Tetragonal Na2Al2SiSn from first principles

Na2Al2SiSn was built from Na2Al2SiGe (P4mm; itself made from NaAlSi by substitution) by replacing Ge by Sn.

How was it computed?
Structure relaxed by PBE in the program VASP. Relaxed separately: the machine-learned potential PET-OMat-S.

Computing times, on virtual CPUs of a shared server
Method | k-points | One run
PBE (VASP) | 8×8×5 | 3.6 min on 1 CPU
revTPSS (VASP) | 8×8×5 | 5.4 min on 1 CPU
PET-OMat-S | n/a | 1 s on 1 CPU
One run is the wall time to compute the 6-atom cell from scratch, at fixed geometry with those k-points, plus any analysis of its bands, orbitals and charges, which differs between methods.

The density of states is a broadened average over interpolated bands, and can be 20% or more from the value at the Fermi level itself. In a related crystal, the density of states at E_F still moved on a denser k-mesh.

Where are the atoms?
data_Na2Al2SiSn
_symmetry_space_group_name_H-M 'P4mm'
_symmetry_Int_Tables_number 99
_cell_length_a 4.271
_cell_length_b 4.271
_cell_length_c 7.673
_cell_angle_alpha 90
_cell_angle_beta 90
_cell_angle_gamma 90
loop_
_atom_site_label
_atom_site_fract_x
_atom_site_fract_y
_atom_site_fract_z
Na1 0.5 0.5 0.6482
Na2 0 0 0.3749
Al1 0 0.5 0.9835
Si1 0 0 0.7883
Sn1 0.5 0.5 0.2217

What does the calculation predict?
Property | Method and value
Formation energy (eV/atom) | PBE gives −0.099, PET-OMat-S gives −0.106
Volume per atom (Å³) | PBE gives 23.32, PET-OMat-S gives 23.42
Bulk modulus (GPa) | PET-OMat-S gives 33
Density of states at E_F (states/eV per atom) | PBE gives 0.18

It has no band gap in PBE. Local-orbital PBE in the program CP2K has no result, as it failed a test of convergence.

What is known of its stability?
At 0 K, PET-OMat-S finds no imaginary vibration in a supercell of 24 atoms.